TaRhP (P-62m)

The starting structure is a calculated one from the Open Quantum Materials Database.

The geometry is from r2SCAN (our DFT code, 500 eV cutoff) under symmetry constraints. Values from PBEsol (our DFT code) follow a separate relaxation.

Computing times, on virtual CPUs of a shared Intel Xeon server
Method | k-points | One run
r2SCAN (our DFT code) | 6×6×9 | 72 s on 1 CPU
PBEsol (our DFT code) | 6×6×9 | 58 s on 1 CPU
revTPSS (VASP) | 6×6×9 | not given
HSE06 (our DFT code) | 6×6×9 | 2 min on 6 CPUs
PBEsol+DMFT (w2dynamics) | 12×8×8 | not given
One run is the wall time to compute the 9-atom cell from scratch, at fixed geometry with those k-points, plus any analysis of its bands, orbitals and charges, which differs between methods. DMFT's k-points and times are for primitive cells, which can have fewer atoms, and one run covers its bands and all the iterations of its loop.

The formation energy's elemental references include orthorhombic P. The resistivity is only the part that phonons cause in a perfect, ordered crystal, by the Boltzmann equation with harmonic phonons and no thermal expansion. In tests, half of 74 compounds measured 1.1 to 2 times r2SCAN's value, or 1.2 to 2.1 times PBEsol's, in part from their defects. A quarter measured more, carbides often several times as much, and a few about a third less than was computed. Spin-orbit coupling is left out, and can matter with Ta: in tests with Ta, W, Re, Ir and Pt, leaving it out put the resistivity 4 to 36% low. The mean over directions is the inverse of the mean conductivity, and is near a polycrystal's value.

The crystal is hexagonal, P-62m (No. 189), with a = 6.238 Å, c = 3.791 Å. Its sites are P 1a (0, 0, 0), 2d (1/3, 2/3, 1/2); Rh 3g (0, 0.2691, 1/2); Ta 3f (0, 0.5982, 0).

At 0 K, r2SCAN finds no imaginary vibration in a supercell of 144 atoms.

Property | r2SCAN | PBEsol
Formation energy (eV/atom) | −0.842 | −0.876
Volume per atom (Å³) | 14.20 | 13.99
Resistivity from phonons at 300 K (mean over directions), in μΩ cm | 100 | n/a
Bulk modulus (GPa) | n/a | 257

It has no band gap in r2SCAN, and the states at the Fermi level are mainly Ta d and Rh d. It has none in HSE06 either. Dynamical mean-field theory (PBEsol+DMFT in w2dynamics; U = 4.5 eV and J = 0.67 eV on Rh d; a static U of 2 eV on P p) describes the paramagnet at 600 K. Such results depend on U and J, and some true Mott insulators stay metals. The paramagnet is a Fermi liquid. It has a mass enhancement of 1.0 and no large unscreened d moment.